Relaxed structures: Al2PSb

One point defect at a time was put into Al2PSb: P vacancy; Al vacancy; Al-on-Sb antisite. The perfect cell has 32 atoms. Its lattice was held, and the atoms relaxed.

A neutral P vacancy in Al2PSb (P-4m2), 32-atom cell, relaxed in PBEsol (GPAW):
{"group": "I222", "cell": {"a": 11.607, "b": 11.607, "c": 11.635}, "sites": [["Al", "8k", 0.1158, 0.3667, 0.6207], ["Al", "8k", 0.1233, 0.1221, 0.3831], ["Al", "8k", 0.1237, 0.3673, 0.1068], ["Al", "8k", 0.1408, 0.0972, 0.9194], ["P", "2b", 0, 0.5, 0.5], ["P", "2c", 0, 0, 0.5], ["P", "2d", 0, 0.5, 0], ["P", "8k", 0.2398, 0.2504, 0.5009], ["Sb", "8k", 0.0069, 0.2268, 0.7724], ["Sb", "8k", 0.2404, 0.4987, 0.2487]]}

A neutral Al vacancy in Al2PSb (P-4m2), 32-atom cell, relaxed in PBEsol (GPAW):
{"group": "Fmm2", "cell": {"a": 16.415, "b": 16.415, "c": 11.635}, "sites": [["Al", "4a", 0, 0, 0.9921], ["Al", "8b", 0.25, 0.25, 0.4847], ["Al", "8c", 0, 0.2476, 0.4817], ["Al", "8d", 0.2371, 0, 0.4831], ["Al", "16e", 0.1208, 0.1265, 0.2669], ["Al", "16e", 0.122, 0.1213, 0.7646], ["P", "8c", 0, 0.1236, 0.3806], ["P", "8c", 0, 0.124, 0.8807], ["P", "16e", 0.2491, 0.1243, 0.3724], ["Sb", "8d", 0.0934, 0, 0.6155], ["Sb", "8d", 0.1335, 0, 0.1265], ["Sb", "16e", 0.1245, 0.2481, 0.6252]]}

A neutral Al-on-Sb antisite in Al2PSb (P-4m2), 32-atom cell, spin-polarized, relaxed in PBEsol (GPAW):
{"group": "I-42m", "cell": {"a": 11.607, "c": 11.635}, "sites": [["Al", "2b", 0, 0, 0.5], ["Al", "8i", 0.1155, 0.1155, 0.649], ["Al", "8i", 0.1294, 0.1294, 0.1343], ["Al", "16j", 0.1229, 0.3728, 0.3617], ["P", "16j", 0.0007, 0.2512, 0.2444], ["Sb", "2a", 0, 0, 0], ["Sb", "4c", 0, 0.5, 0], ["Sb", "8i", 0.2401, 0.2401, 0.5011]]}
